Computed properties of BeScTi2Si2 (P-6m2)

This crystal was modelled from BeScHf2Si2 (P-6m2; itself made from ZrBeSi by substitution) by replacing Hf by Ti.

How was it computed?
Structure relaxed by PBE in the program VASP. Relaxed separately: the machine-learned potential PET-OMat-S.

Computing times, on virtual CPUs of a shared server
Method | k-points | One run
PBE (VASP) | 11×11×6 | 3.2 min on 2 CPUs
PET-OMat-S | n/a | under 1 s on 1 CPU
One run is the wall time to compute the 6-atom cell from scratch, at fixed geometry with those k-points, plus any analysis of its bands, orbitals and charges, which differs between methods.

A machine-learned potential finds that this structure, once disturbed, distorts and gains at least 247 meV per atom. The density of states is a broadened average over interpolated bands, and can be 20% or more from the value at the Fermi level itself. Bulk BeScTi2Si2 was computed with parallel spins. At its relaxed geometry under PBE, one antiparallel start ends about 30 meV per magnetic atom higher, and no other order was tried.

Where are the atoms?
{"space_group": "P-6m2 (No. 187)", "abc_angstrom": [4.349, 4.349, 5.654], "angles": [90, 90, 120], "sites": [["Be", "1f", 0.6667, 0.3333, 0.5], ["Si", "1e", 0.6667, 0.3333, 0], ["Si", "1d", 0.3333, 0.6667, 0.5], ["Sc", "1c", 0.3333, 0.6667, 0], ["Ti", "2g", 0, 0, 0.2665]]}

What is known of its stability?
At 0 K, PET-OMat-S finds it unstable, with imaginary vibration at the zone centre (down to 110i cm⁻¹).

What does the calculation predict?
Property | Method and value
Formation energy (eV/atom) | PBE gives −0.181, PET-OMat-S gives −0.199
Spin moment per atom (μB) | PBE gives 0.37
Volume per atom (Å³) | PBE gives 15.44, PET-OMat-S gives 15.34
Density of states at E_F (states/eV per atom) | PBE gives 0.87

It has no band gap in PBE, and the states at the Fermi level are mainly Ti d and Sc d.